Relaxed structures from a DFT study of Ga on Si's site in GeSi (F-43m); ordered model

They can include metastable forms, forms that only their symmetry keeps from distorting, and reference structures, such as a clean host or a free molecule. Many lattices were held, and may come from another functional.

A supercell with the defect (1 Ga, 32 Ge and 31 Si atoms, charge -1), relaxed in r2SCAN:
64
Lattice="0 11.1066 0 -11.1066 0 0 0 0 11.1066" pbc="T T T"
Ge -5.562 0.002 0.001
Ge -2.767 2.775 0.002
Ge -11.104 5.545 0.001
Ge -5.548 5.559 0.004
Ge -8.331 8.34 0.002
Ge -2.781 8.325 0.004
Ga -9.719 1.389 1.389
Si -4.165 1.388 1.389
Si -6.941 4.165 1.37
Si -1.39 4.165 1.408
Si -9.719 6.941 1.389
Si -4.165 6.941 1.389
Si -6.941 9.717 1.408
Si -1.39 9.717 1.37
Ge -2.767 0.002 2.774
Ge -5.562 2.775 2.774
Ge -0.006 2.784 2.783
Ge -8.331 5.545 2.774
Ge -2.781 5.559 2.772
Ge -11.104 8.34 2.774
Ge -5.548 8.325 2.772
Ge -8.323 11.101 2.782
Si -6.941 1.369 4.166
Si -1.39 1.407 4.167
Si -9.738 4.166 4.166
Si -4.167 4.162 4.163
Si -6.945 6.94 4.162
Si -1.386 6.943 4.163
Si -9.7 9.717 4.166
Si -4.164 9.721 4.162
Ge -11.104 0.002 5.544
Ge -8.332 2.775 5.544
Ge -5.548 0.005 5.558
Ge -2.781 2.773 5.558
Ge -11.102 5.559 5.558
Ge -5.555 5.552 5.551
Ge -8.334 8.325 5.558
Ge -2.774 8.332 5.551
Si -9.719 1.388 6.942
Si -4.166 1.388 6.942
Si -6.945 4.162 6.941
Si -1.386 4.162 6.943
Si -9.719 6.941 6.942
Si -4.165 6.941 6.942
Si -6.945 9.721 6.943
Si -1.386 9.721 6.941
Ge -8.331 0.002 8.338
Ge -2.781 0.005 8.325
Ge -11.104 2.775 8.339
Ge -5.548 2.773 8.324
Ge -8.334 5.559 8.324
Ge -2.774 5.552 8.331
Ge -11.102 8.325 8.324
Ge -5.555 8.332 8.331
Si -6.941 1.407 9.718
Si -1.39 1.369 9.718
Si -9.7 4.165 9.718
Si -4.164 4.162 9.722
Si -6.945 6.943 9.722
Si -1.386 6.94 9.722
Si -9.738 9.717 9.718
Si -4.167 9.721 9.722
Ge -8.323 2.784 11.099
Ge -0.006 11.101 11.1

A supercell with the defect (1 Ga, 108 Ge and 107 Si atoms, charge -1), relaxed in r2SCAN:
216
Lattice="0 16.6599 0 -16.6599 0 0 0 0 16.6599" pbc="T T T"
Ge -11.119 0.002 0.002
Ge -5.55 0.001 0
Ge -8.333 2.776 0.001
Ge -2.764 2.775 0.002
Ge 0.002 5.541 0.002
Ge -11.099 5.561 0.006
Ge -5.552 5.553 0
Ge -13.884 8.327 0.001
Ge -8.327 8.333 0
Ge -2.776 8.329 -0.001
Ge -11.107 11.108 0
Ge -5.556 11.104 0
Ge 0.001 11.109 0
Ge -13.885 13.896 0.002
Ge -8.331 13.884 -0.001
Ge -2.784 13.876 0.004
Ga -15.273 1.387 1.39
Si -9.725 1.387 1.389
Si -4.159 1.388 1.388
Si -12.494 4.166 1.37
Si -6.942 4.164 1.389
Si -1.392 4.168 1.409
Si -15.272 6.935 1.389
Si -9.713 6.947 1.387
Si -4.172 6.948 1.39
Si -12.496 9.717 1.389
Si -6.942 9.718 1.388
Si -1.388 9.718 1.388
Si -15.272 12.501 1.388
Si -9.712 12.488 1.39
Si -4.171 12.489 1.386
Si -12.492 15.268 1.409
Si -6.942 15.272 1.388
Si -1.39 15.27 1.367
Ge -8.332 0.001 2.776
Ge -2.763 0.004 2.773
Ge -11.119 2.775 2.775
Ge -5.55 2.776 2.776
Ge -0.007 2.787 2.784
Ge -13.885 5.541 2.775
Ge -8.331 5.553 2.777
Ge -2.785 5.563 2.772
Ge -11.107 8.329 2.777
Ge -5.556 8.334 2.777
Ge 0.001 8.328 2.776
Ge -13.883 11.109 2.776
Ge -8.326 11.103 2.777
Ge -2.775 11.109 2.776
Ge -16.656 13.897 2.773
Ge -11.097 13.875 2.772
Ge -5.551 13.885 2.776
Ge -13.872 16.653 2.784
Si -12.492 1.368 4.169
Si -6.942 1.388 4.164
Si -1.39 1.409 4.166
Si -15.292 4.168 4.169
Si -9.724 4.16 4.161
Si -4.164 4.166 4.166
Si -12.5 6.936 4.161
Si -6.943 6.941 4.165
Si -1.39 6.941 4.166
Si -15.272 9.718 4.164
Si -9.719 9.717 4.165
Si -4.164 9.719 4.165
Si -12.494 12.496 4.166
Si -6.94 12.496 4.165
Si -1.383 12.501 4.159
Si -15.25 15.27 4.166
Si -9.719 15.27 4.166
Si -4.159 15.277 4.159
Ge -16.656 0.003 5.539
Ge -13.885 2.775 5.541
Ge -11.097 0.005 5.562
Ge -5.551 0 5.552
Ge -8.331 2.777 5.552
Ge -2.784 2.772 5.561
Ge -16.655 5.563 5.562
Ge -11.108 5.552 5.551
Ge -5.553 5.553 5.553
Ge -13.883 8.329 5.552
Ge -8.33 8.33 5.553
Ge -2.776 8.331 5.553
Ge -11.106 11.107 5.553
Ge -5.552 11.108 5.553
Ge 0.001 11.109 5.552
Ge -13.887 13.876 5.561
Ge -8.329 13.884 5.553
Ge -2.773 13.886 5.55
Si -15.272 1.388 6.936
Si -9.712 1.387 6.949
Si -4.171 1.39 6.948
Si -12.5 4.16 6.937
Si -6.943 4.165 6.942
Si -1.39 4.166 6.941
Si -15.273 6.948 6.949
Si -9.72 6.94 6.941
Si -4.165 6.941 6.941
Si -12.495 9.717 6.942
Si -6.942 9.718 6.941
Si -1.388 9.719 6.941
Si -15.269 12.489 6.948
Si -9.719 12.495 6.941
Si -4.163 12.497 6.94
Si -12.494 15.27 6.941
Si -6.94 15.272 6.941
Si -1.383 15.277 6.935
Ge -13.883 0.001 8.327
Ge -8.326 0 8.333
Ge -2.775 0 8.327
Ge -11.107 2.777 8.329
Ge -5.556 2.777 8.333
Ge 0.001 2.776 8.327
Ge -13.883 5.553 8.329
Ge -8.331 5.553 8.329
Ge -2.776 5.553 8.33
Ge -11.107 8.329 8.329
Ge -5.553 8.33 8.33
Ge 0 8.334 8.333
Ge -13.883 11.104 8.333
Ge -8.33 11.107 8.33
Ge -2.776 11.108 8.328
Ge -11.106 13.884 8.33
Ge -5.552 13.884 8.328
Ge 0.001 13.885 8.327
Si -12.496 1.388 9.719
Si -6.942 1.389 9.719
Si -1.388 1.388 9.718
Si -15.272 4.164 9.719
Si -9.72 4.164 9.719
Si -4.165 4.165 9.719
Si -12.495 6.94 9.719
Si -6.942 6.941 9.719
Si -1.389 6.941 9.719
Si -15.271 9.718 9.719
Si -9.719 9.718 9.719
Si -4.165 9.718 9.718
Si -12.495 12.495 9.719
Si -6.942 12.495 9.718
Si -1.388 12.496 9.717
Si -15.272 15.272 9.718
Si -9.719 15.271 9.719
Si -4.164 15.272 9.717
Ge -11.107 0 11.108
Ge -5.556 0 11.102
Ge 0.001 0.001 11.108
Ge -13.884 2.776 11.109
Ge -8.327 2.777 11.104
Ge -2.776 2.777 11.107
Ge -11.108 5.552 11.107
Ge -5.553 5.553 11.107
Ge 0 5.553 11.108
Ge -13.883 8.333 11.104
Ge -8.33 8.33 11.107
Ge -2.776 8.33 11.107
Ge -11.107 11.107 11.107
Ge -5.553 11.107 11.106
Ge 0 11.103 11.102
Ge -13.883 13.884 11.107
Ge -8.33 13.883 11.107
Ge -2.776 13.884 11.105
Si -15.272 1.387 12.502
Si -9.713 1.389 12.49
Si -4.172 1.387 12.488
Si -12.495 4.165 12.498
Si -6.942 4.164 12.496
Si -1.384 4.16 12.5
Si -15.271 6.947 12.49
Si -9.72 6.94 12.496
Si -4.164 6.94 12.497
Si -12.495 9.718 12.496
Si -6.942 9.718 12.496
Si -1.389 9.717 12.496
Si -15.273 12.488 12.488
Si -9.72 12.496 12.497
Si -4.165 12.495 12.495
Si -12.5 15.276 12.5
Si -6.943 15.271 12.496
Si -1.39 15.27 12.496
Ge -13.885 0.002 13.895
Ge -8.331 0 13.884
Ge -2.785 0.005 13.873
Ge -11.099 2.771 13.876
Ge -5.552 2.777 13.884
Ge 0.002 2.775 13.895
Ge -13.889 5.561 13.876
Ge -8.33 5.552 13.884
Ge -2.775 5.552 13.885
Ge -11.108 8.329 13.884
Ge -5.553 8.329 13.883
Ge 0 8.329 13.884
Ge -13.883 11.108 13.884
Ge -8.331 11.107 13.883
Ge -2.776 11.107 13.883
Ge -16.655 13.875 13.873
Ge -11.108 13.885 13.885
Ge -5.553 13.884 13.883
Si -12.494 1.407 15.27
Si -6.942 1.388 15.273
Si -1.392 1.368 15.269
Si -15.253 4.166 15.27
Si -9.721 4.165 15.272
Si -4.16 4.16 15.277
Si -12.495 6.939 15.272
Si -6.942 6.94 15.272
Si -1.384 6.936 15.277
Si -15.272 9.717 15.273
Si -9.72 9.718 15.272
Si -4.165 9.717 15.272
Si -12.5 12.499 15.276
Si -6.943 12.495 15.272
Si -1.39 12.496 15.271
Si -15.292 15.268 15.269
Si -9.724 15.276 15.277
Si -4.164 15.27 15.271
Ge -0.007 16.653 16.649
Ge -13.875 2.785 16.652

A supercell with the defect (1 Ga, 32 Ge and 31 Si atoms, charge -1), relaxed in HSE06 with r2SCAN's correction to the forces for the k-mesh:
64
Lattice="0 11.0927 0 -11.0927 0 0 0 0 11.0927" pbc="T T T"
Ge -5.555 0.003 0.001
Ge -2.763 2.772 0.001
Ge -11.09 5.538 0.001
Ge -5.54 5.553 0.003
Ge -8.321 8.33 0.001
Ge -2.778 8.314 0.004
Ga -9.707 1.386 1.388
Si -4.16 1.386 1.387
Si -6.931 4.162 1.368
Si -1.389 4.161 1.406
Si -9.707 6.932 1.387
Si -4.161 6.932 1.388
Si -6.931 9.703 1.406
Si -1.39 9.703 1.368
Ge -2.763 0.003 2.77
Ge -5.555 2.772 2.77
Ge -0.009 2.784 2.783
Ge -8.321 5.538 2.77
Ge -2.778 5.552 2.768
Ge -11.09 8.329 2.771
Ge -5.54 8.315 2.768
Ge -8.31 11.083 2.782
Si -6.932 1.367 4.162
Si -1.39 1.405 4.163
Si -9.726 4.162 4.163
Si -4.162 4.156 4.158
Si -6.937 6.931 4.158
Si -1.385 6.933 4.158
Si -9.688 9.702 4.163
Si -4.159 9.708 4.158
Ge -11.09 0.003 5.537
Ge -8.321 2.772 5.536
Ge -5.547 5.545 5.543
Ge -2.771 8.322 5.544
Ge -5.54 0.005 5.551
Ge -2.778 2.77 5.552
Ge -11.088 5.553 5.551
Ge -8.323 8.314 5.552
Si -9.707 1.386 6.933
Si -4.161 1.385 6.934
Si -6.937 4.156 6.932
Si -1.384 4.156 6.935
Si -9.707 6.932 6.934
Si -4.161 6.932 6.934
Si -6.937 9.708 6.935
Si -1.385 9.708 6.932
Ge -8.321 0.003 8.328
Ge -2.778 0.005 8.313
Ge -11.09 2.772 8.328
Ge -5.54 2.77 8.313
Ge -2.77 5.545 8.321
Ge -8.323 5.553 8.313
Ge -11.088 8.315 8.313
Ge -5.547 8.322 8.321
Si -6.931 1.405 9.704
Si -1.389 1.367 9.705
Si -9.687 4.161 9.704
Si -4.159 4.156 9.71
Si -6.937 6.934 9.71
Si -1.384 6.931 9.71
Si -9.726 9.703 9.704
Si -4.162 9.708 9.71
Ge -8.309 2.784 11.082
Ge -0.009 11.084 11.083

A supercell with the defect (1 Ga, 32 Ge and 31 Si atoms, charge -1), relaxed in PBEsol with r2SCAN's correction to the forces for the k-mesh:
64
Lattice="0 11.1205 0 -11.1205 0 0 0 0 11.1205" pbc="T T T"
Ge -5.569 0.002 0.001
Ge -2.77 2.779 0.001
Ge -11.118 5.551 0.001
Ge -5.555 5.566 0.004
Ge -2.785 8.336 0.004
Ge -8.342 8.351 0.001
Ga -9.731 1.39 1.391
Si -4.171 1.39 1.391
Si -6.95 4.17 1.371
Si -1.392 4.17 1.41
Si -9.731 6.95 1.391
Si -4.171 6.949 1.391
Si -6.95 9.729 1.41
Si -1.391 9.729 1.371
Ge -2.77 0.003 2.777
Ge -5.569 2.779 2.778
Ge -0.004 2.785 2.784
Ge -8.342 5.551 2.777
Ge -2.784 5.566 2.776
Ge -5.555 8.336 2.775
Ge -11.118 8.351 2.777
Ge -8.336 11.117 2.783
Si -6.95 1.37 4.172
Si -1.391 1.409 4.172
Si -9.75 4.171 4.172
Si -4.172 4.166 4.168
Si -6.954 6.949 4.168
Si -1.387 6.951 4.167
Si -9.711 9.729 4.171
Si -4.169 9.733 4.167
Ge -11.118 0.003 5.55
Ge -5.555 0.005 5.564
Ge -8.342 2.779 5.55
Ge -2.785 2.776 5.565
Ge -11.116 5.566 5.565
Ge -5.562 5.559 5.558
Ge -8.345 8.336 5.565
Ge -2.777 8.343 5.558
Si -6.954 4.166 6.95
Si -1.387 9.733 6.949
Si -9.731 1.389 6.951
Si -4.171 1.389 6.951
Si -1.388 4.166 6.952
Si -9.731 6.949 6.951
Si -4.171 6.95 6.951
Si -6.954 9.733 6.952
Ge -8.342 0.002 8.349
Ge -2.784 0.005 8.335
Ge -11.118 2.779 8.349
Ge -5.555 2.777 8.335
Ge -8.344 5.565 8.335
Ge -2.778 5.559 8.342
Ge -11.116 8.336 8.335
Ge -5.562 8.343 8.342
Si -6.95 1.409 9.73
Si -1.391 1.37 9.73
Si -9.711 4.17 9.73
Si -4.169 4.167 9.734
Si -1.388 6.949 9.734
Si -6.954 6.951 9.734
Si -9.75 9.729 9.73
Si -4.172 9.733 9.734
Ge -8.335 2.785 11.116
Ge -0.003 11.117 11.116
